Crystal record: La2CrFeO6 (P4/mmm)

The starting structure is that of LaCrO3 (Pm-3m), with 1/2 of the Cr replaced by Fe in one ordered arrangement.

Method
The geometry is from PBE (VASP, 520 eV cutoff) under symmetry constraints. Values from the machine-learned potential SevenNet-l3i5 follow a separate relaxation.

Computing times, on virtual CPUs of a shared server
Method | k-points | One run
PBE (VASP) | 8×8×4 | 3.1 min on 4 CPUs
SevenNet-l3i5 | n/a | 1 s on 1 CPU
One run is the wall time to compute the 10-atom cell from scratch, at fixed geometry with those k-points, plus any analysis of its bands, orbitals and charges, which differs between methods.

A machine-learned potential finds that this structure, once disturbed, distorts and gains at least 88 meV per atom. The density of states is a broadened average over interpolated bands, and can be 20% or more from the value at the Fermi level itself. PBE often misses the gap of magnetic compounds like this one. Bulk La2CrFeO6 was computed with parallel spins. At its relaxed geometry under PBE, one antiparallel start ends about 35 meV per magnetic atom lower, so the moment, gap and stability given are not the ground state's.

Structure
{"space_group": "P4/mmm (No. 123)", "abc_angstrom": [3.855, 3.855, 7.897], "angles": [90, 90, 90], "sites": [["O", "2f", 0, 0.5, 0], ["O", "2g", 0, 0, 0.2537], ["O", "2e", 0, 0.5, 0.5], ["Cr", "1b", 0, 0, 0.5], ["Fe", "1a", 0, 0, 0], ["La", "2h", 0.5, 0.5, 0.2486]]}

Properties
Formation energy (eV/atom): PBE gives −2.542
Spin moment per atom (μB): PBE gives 0.60
Volume per atom (Å³): PBE gives 11.73, SevenNet-l3i5 gives 12.22
Density of states at E_F (states/eV per atom): PBE gives 0.46

It has no band gap in PBE, and the states at the Fermi level are mainly Fe d and Cr d.

Stability
At 0 K, SevenNet-l3i5 finds it unstable, with imaginary vibration at the zone centre (down to 64i cm⁻¹).